Relaxed structures: In2Ga2Al3P7

One point defect at a time was put into In2Ga2Al3P7: Al-on-Ga antisite; In-on-Ga antisite. The perfect cell has 28 atoms. Its lattice was held, and the atoms relaxed.

A neutral Al-on-Ga antisite in In2Ga2Al3P7 (I-4m2), 28-atom cell, relaxed in PBEsol (VASP):
28
Lattice="-3.9404 3.9404 0 -3.9404 -3.9404 0 1.9702 1.9702 19.5216" pbc="T T T"
Al -1.97 -1.97 0.001
Al -1.97 1.97 0.001
P -3.941 -1.97 1.319
P -3.94 1.97 1.319
In -3.94 0 2.882
In 0 0 2.881
P -5.911 0.001 4.444
P -1.97 -0.001 4.444
Al -1.97 -1.97 5.762
Al -1.97 1.97 5.759
P -3.942 -1.97 7.094
P -3.939 1.97 7.094
Ga -3.94 0 8.428
Ga 0 0 8.428
P -5.911 0.003 9.759
P -1.97 -0.003 9.759
Ga -1.97 -1.97 11.087
Al -1.97 1.97 11.093
P -3.945 1.97 12.426
P 0.004 1.97 12.426
Al -3.94 0 13.763
Al 0 0 13.763
P -1.97 0.003 15.079
P -1.97 3.938 15.079
In -1.97 -1.97 16.639
In -1.97 1.97 16.644
P -3.942 1.97 18.205
P 0.001 1.97 18.205

A neutral In-on-Ga antisite in In2Ga2Al3P7 (I-4m2), 28-atom cell, relaxed in PBEsol (VASP):
28
Lattice="-3.9404 3.9404 0 -3.9404 -3.9404 0 1.9702 1.9702 19.5216" pbc="T T T"
Al -1.97 -1.97 0.015
Al -1.97 1.97 0.012
P -3.942 -1.964 1.318
P -3.939 1.964 1.318
In -3.94 0 2.874
In 0 0 2.861
P -5.914 0.008 4.417
P -1.966 -0.008 4.417
Al -1.97 -1.97 5.736
Al -1.97 1.97 5.702
P -3.959 -1.969 7.04
P -3.922 1.969 7.04
Ga -3.94 0 8.363
Ga 0 0 8.361
P -1.97 -0.088 9.67
P -5.911 0.088 9.67
Ga -1.97 -1.97 11.081
In -1.97 1.97 11.104
P -4.045 1.97 12.518
P 0.104 1.97 12.518
Al -3.94 0 13.828
Al 0 0 13.828
P -1.97 0.031 15.132
P -1.97 3.91 15.132
In -1.97 -1.97 16.648
In -1.97 1.97 16.714
P -3.959 1.971 18.231
P 0.019 1.969 18.231
